Crystal record: Pd2Pt7AuAg (Cm)

Pd2Pt7AuAg was built from Pd2Au8Ag (C2/m) by replacing 87.5% of the Au by Pt in an ordered pattern.

The geometry is from r2SCAN (VASP, 450 eV cutoff) under symmetry constraints. Values from PBEsol (GPAW) and the machine-learned potential PET-OMat-S follow a separate relaxation.

Computing times, on virtual CPUs of a shared Intel Xeon server
Method | k-points | One run
r2SCAN (VASP) | 8×5×8 | not given
PBEsol (GPAW) | 8×5×8 | 6.8 min on 8 CPUs
PET-OMat-S | n/a | under 1 s on 1 CPU
One run is the wall time to compute the 11-atom cell from scratch, at fixed geometry with those k-points, plus any analysis of its bands, orbitals and charges, which differs between methods.

The density of states is a broadened average over interpolated bands, and can be 20% or more from the value at the Fermi level itself.

The crystal is monoclinic, Cm (No. 8), with a = 14.402 Å, b = 3.915 Å, c = 6.270 Å, β = 104.2°. Its sites are Pd 2a (0.7269, 0, 0.633), 2a (0.2748, 0, 0.362); Ag 2a (0.9998, 0, 0.003); Pt 2a (0.9093, 0, 0.552), 2a (0.0940, 0, 0.457), 2a (0.8132, 0, 0.078), 2a (0.1806, 0, 0.911), 2a (0.6389, 0, 0.190), 2a (0.3616, 0, 0.813), 2a (0.5478, 0, 0.728); Au 2a (0.4530, 0, 0.273).

Property | Method and value
Formation energy (eV/atom) | r2SCAN gives 0.005, PBEsol gives 0.020, PET-OMat-S gives 0.000
Volume per atom (Å³) | r2SCAN gives 15.58, PBEsol gives 15.25, PET-OMat-S gives 15.87
Bulk modulus (GPa) | PET-OMat-S gives 199
Density of states within 0.4 eV of E_F (states/eV per atom) | r2SCAN gives 1.23, PBEsol gives 1.30

It has no band gap in r2SCAN, and the states at the Fermi level are mainly Pt d and Pd d. The force field EAM disagrees on the bulk modulus, giving 257 GPa.

At 0 K, PET-OMat-S finds no imaginary vibration in a supercell of 44 atoms. Its r2SCAN energy of mixing from Pd2Au8Ag and Pd2Pt8Ag in the C2/m structure is +23 meV/atom.